Relaxed structures: GeSi5N8

In GeSi5N8, every Si atom was replaced by Sn or Hf. Each began in the structure of GeSi5N8, and the atoms and the lattice relaxed within its symmetry.

GeSn5N8 (Pm), relaxed in LDA (Quantum ESPRESSO):
{"group": "Pm", "cell": {"a": 8.509, "b": 3.347, "c": 8.62, "beta": 119.26}, "sites": [["Ge", "1b", 0.4126, 0.5, 0.1625], ["N", "1a", 0.0001, 0, 0.3367], ["N", "1a", 0.3281, 0, 0.6739], ["N", "1a", 0.3519, 0, 0.0345], ["N", "1a", 0.6293, 0, 0.6261], ["N", "1b", 0.0032, 0.5, 0.7106], ["N", "1b", 0.3087, 0.5, 0.3061], ["N", "1b", 0.6547, 0.5, 0.3146], ["N", "1b", 0.7102, 0.5, 0.9799], ["Sn", "1a", 0.1538, 0, 0.7675], ["Sn", "1a", 0.273, 0, 0.4171], ["Sn", "1a", 0.5921, 0, 0.8464], ["Sn", "1b", 0.7297, 0.5, 0.5746], ["Sn", "1b", 0.8526, 0.5, 0.2495]]}

GeHf5N8 (Pm), relaxed in LDA (Quantum ESPRESSO):
{"group": "Pm", "cell": {"a": 7.937, "b": 3.457, "c": 8.447, "beta": 116.37}, "sites": [["Ge", "1b", 0.872, 0.5, 0.2207], ["Hf", "1a", 0.1206, 0, 0.7837], ["Hf", "1a", 0.2919, 0, 0.4227], ["Hf", "1a", 0.5469, 0, 0.8531], ["Hf", "1b", 0.4656, 0.5, 0.1521], ["Hf", "1b", 0.7011, 0.5, 0.5716], ["N", "1a", 0.0002, 0, 0.2492], ["N", "1a", 0.277, 0, 0.6556], ["N", "1a", 0.3656, 0, 0.0124], ["N", "1a", 0.6104, 0, 0.6403], ["N", "1b", 0.3799, 0.5, 0.35], ["N", "1b", 0.6565, 0.5, 0.9964], ["N", "1b", 0.734, 0.5, 0.3457], ["N", "1b", 0.9781, 0.5, 0.7466]]}
